Nb2WO8 (Cmmm)

This crystal was derived from W3O8 (Cm) by replacing 66.7% of the W by Nb in an ordered pattern.

How was it computed?
Structure relaxed by PBE in the program VASP. Also run on that structure: r2SCAN (VASP). Relaxed separately: the machine-learned potential PET-OMat-S.

Computing times, on virtual CPUs of a shared server
Method | k-points | One run
PBE (VASP) | 5×5×8 | 4.5 min on 1 CPU
r2SCAN (VASP) | 5×5×8 | 4.2 min on 2 CPUs
PET-OMat-S | n/a | under 1 s on 1 CPU
One run is the wall time to compute the 11-atom cell from scratch, at fixed geometry with those k-points, plus any analysis of its bands, orbitals and charges, which differs between methods.

Spin-orbit coupling is left out of the properties listed below, though the crystal holds W.

Where are the atoms?
The crystal is orthorhombic (Cmmm). Its primitive cell in JSON:
{"lattice_angstrom": [[-2.5799, 5.6055, 0.0], [6.1705, 0.0477, 0.0], [0.0, 0.0, -3.8364]], "species": ["O", "O", "O", "O", "O", "O", "O", "O", "Nb", "Nb", "W"], "fractional": [[0.9485, 0.6701, 0.0], [0.0515, 0.3299, 0.0], [0.6701, 0.9485, 0.0], [0.3299, 0.0515, 0.0], [0.5, 0.5, 0.0], [0.0, 0.0, 0.5], [0.2963, 0.7037, 0.5], [0.7037, 0.2963, 0.5], [0.6833, 0.3167, 0.0], [0.3167, 0.6833, 0.0], [0.0, 0.0, 0.0]]}

What does the calculation predict?
Property | Method and value
Band gap (eV) | PBE gives 1.12, r2SCAN gives 1.36
Formation energy (eV/atom) | PBE gives −2.479
Volume per atom (Å³) | PBE gives 12.11, PET-OMat-S gives 12.41
Harmonic-mean electron mass (m_e) | PBE gives 0.367
Harmonic-mean hole mass (m_e) | PBE gives 2.00

In PBE the gap is indirect; the valence edge is mainly O p; the conduction edge is mainly W d and Nb d.

What is known of its stability?
At 0 K, PET-OMat-S finds it unstable, with imaginary vibration at the zone centre (down to 154i cm⁻¹).